Cd3HgZn2TeSe5 (Cm)

Cd3HgZn2TeSe5 was modelled from Cd3HgZn2Te6 (Cm; itself made from ZnTe by substitution) by replacing 83.3% of the Te by Se in an ordered pattern.

How was it computed?
Our DFT code relaxed the cell in HSE06, with our DFT code's soft PAW datasets, plane waves to 420 eV, Gaussian smearing of 0.02 eV, and energies, forces and stresses corrected to twice the k-points along each axis by r2SCAN's change. A copy was also relaxed with r2SCAN (our DFT code).

Computing times, on virtual CPUs of a shared AMD EPYC server
Method | k-points | One run
HSE06 (our DFT code) | 3×2×3 | 1.9 min on 2 CPUs
r2SCAN (our DFT code) | 5×3×5 | 3.8 min on 1 CPU
HSEsol (our DFT code) | 4×2×4 | 2.6 min on 2 CPUs
One run is the wall time to compute the 12-atom cell from scratch, at fixed geometry with those k-points, plus any analysis of its bands, orbitals and charges, which differs between methods. Semilocal runs correct the energies, forces and stresses of HSE06 (our DFT code) and HSEsol (our DFT code) for a coarse k-mesh, and a single run's time leaves them out.

Spin-orbit coupling is left out of the properties listed below, though the crystal holds Hg and Te. The HSE06 k-mesh is coarse, which can put its gap about 0.1 eV off.

What does the calculation predict?
Property | HSE06 | r2SCAN
Band gap (eV) | 1.17 | 0.68
Formation energy (eV/atom) | −0.680 | −0.651
Volume per atom (Å³) | 28.01 | 27.80

In HSE06 the gap is direct. optPBE-vdW typically makes a semiconductor's gap 1.0 eV too narrow. OptPBE-vdW in the program VASP disagrees on the band gap, giving 0.12 eV. Local-orbital LDA in the program CP2K disagrees on the band gap, giving 0.16 eV.

What is known of its stability?
At 0 K, HSE06 finds no imaginary vibration at the zone centre. Its HSE06 energy of mixing from Cd3HgZn2Te6 and Cd3HgZn2Se6 in the Cm structure is +8 meV/atom.

Where are the atoms?
data_Cd3HgZn2TeSe5
_symmetry_space_group_name_H-M 'Cm'
_symmetry_Int_Tables_number 8
_cell_length_a 18.752
_cell_length_b 4.293
_cell_length_c 8.581
_cell_angle_alpha 90
_cell_angle_beta 103.3
_cell_angle_gamma 90
loop_
_atom_site_label
_atom_site_fract_x
_atom_site_fract_y
_atom_site_fract_z
Zn1 0.8283 0 0.4121
Zn2 0.5003 0 0.2445
Cd1 0.1657 0 0.0918
Cd2 0.1671 0 0.5741
Cd3 0.5033 0 0.7557
Se1 0.7508 0 0.1368
Se2 0.7536 0 0.6164
Se3 0.0879 0 0.7934
Se4 0.0739 0 0.2865
Te1 0.4126 0 0.447
Se5 0.4218 0 0.9705
Hg1 0.8345 0 0.9211